Crystal record: Pb3Sn2S2Se3 (R-3m)

The starting structure is that of PbSe (Fm-3m), with 2/5 of the Se replaced by S and 2/5 of the Pb replaced by Sn in one ordered arrangement.

How was it computed?
The geometry is from PBE (VASP, 450 eV cutoff) under symmetry constraints. Values from the machine-learned potential PET-MAD-S 1.6 follow a separate relaxation.

Computing times, on virtual CPUs of a shared server
Method | k-points | One run
PBE (VASP) | 7×7×7 | 4 min on 2 CPUs
PET-MAD-S 1.6 | n/a | under 1 s on 1 CPU
One run is the wall time to compute the 10-atom cell from scratch, at fixed geometry with those k-points, plus any analysis of its bands, orbitals and charges, which differs between methods.

Spin-orbit coupling is left out of the properties listed below, though the crystal holds Pb. The formation energy's elemental references include the S8 molecule.

Where are the atoms?
The crystal is trigonal, R-3m (No. 166, hexagonal axes), with a = 4.292 Å, c = 52.604 Å. Its sites are S 6c (0, 0, 0.3006); Se 6c (0, 0, 0.0964), 3b (0, 0, 1/2); Sn 6c (0, 0, 0.3966); Pb 6c (0, 0, 0.2017), 3a (0, 0, 0). Sn has 3 S at 2.95 and 3 Se at 3.03 Å.

What does the calculation predict?
Property | Method and value
Band gap (eV) | PBE gives 0.06
Formation energy (eV/atom) | PBE gives −0.498, PET-MAD-S 1.6 gives −0.577
Volume per atom (Å³) | PBE gives 27.97, PET-MAD-S 1.6 gives 27.62
Bulk modulus (GPa) | PET-MAD-S 1.6 gives 51

The PBE gap is so narrow that the bands may be crossed or inverted.

What is known of its stability?
At 0 K, PET-MAD-S 1.6 finds it unstable, with imaginary vibration in a supercell of 40 atoms (down to 46i cm⁻¹).